Relaxed structures: Ti3CN2

One point defect at a time was put into Ti3CN2: Ti vacancy (next to 3 C and 3 N); N interstitial. The perfect cell has 24 atoms. Its lattice was held, and the atoms relaxed.

A neutral Ti vacancy (next to 3 C and 3 N) in Ti3CN2 (P-3m1), 24-atom cell, relaxed in PBE (VASP):
{"group": "P3m1", "cell": {"a": 6.051, "c": 7.408}, "sites": [["C", "1a", 0, 0, 0.5009], ["C", "3d", 0.5032, 0.0063, 0.4962], ["N", "1b", "1/3", "2/3", 0.1612], ["N", "1c", "2/3", "1/3", 0.8339], ["N", "3d", 0.161, 0.3221, 0.8472], ["N", "3d", 0.3354, 0.1677, 0.1619], ["Ti", "1a", 0, 0, 0.0072], ["Ti", "1c", "2/3", "1/3", 0.3289], ["Ti", "3d", 0.0085, 0.5043, 0.9891], ["Ti", "3d", 0.1696, 0.3392, 0.343], ["Ti", "3d", 0.3358, 0.1679, 0.6636]]}

A neutral N interstitial in Ti3CN2 (P-3m1), 24-atom cell, relaxed in PBE (VASP):
{"group": "P3m1", "cell": {"a": 6.051, "c": 7.408}, "sites": [["C", "1c", "2/3", "1/3", 0.4812], ["C", "3d", 0.1668, 0.3336, 0.5019], ["N", "1a", 0, 0, 0.1685], ["N", "1b", "1/3", "2/3", 0.8447], ["N", "1c", "2/3", "1/3", 0.6619], ["N", "3d", 0.3113, 0.1556, 0.8527], ["N", "3d", 0.5011, 0.0022, 0.1652], ["Ti", "1a", 0, 0, 0.6743], ["Ti", "1b", "1/3", "2/3", 0.3338], ["Ti", "1c", "2/3", "1/3", 0.0023], ["Ti", "3d", 0.0246, 0.5123, 0.6682], ["Ti", "3d", 0.1642, 0.3284, 0.0081], ["Ti", "3d", 0.3266, 0.1633, 0.3316]]}
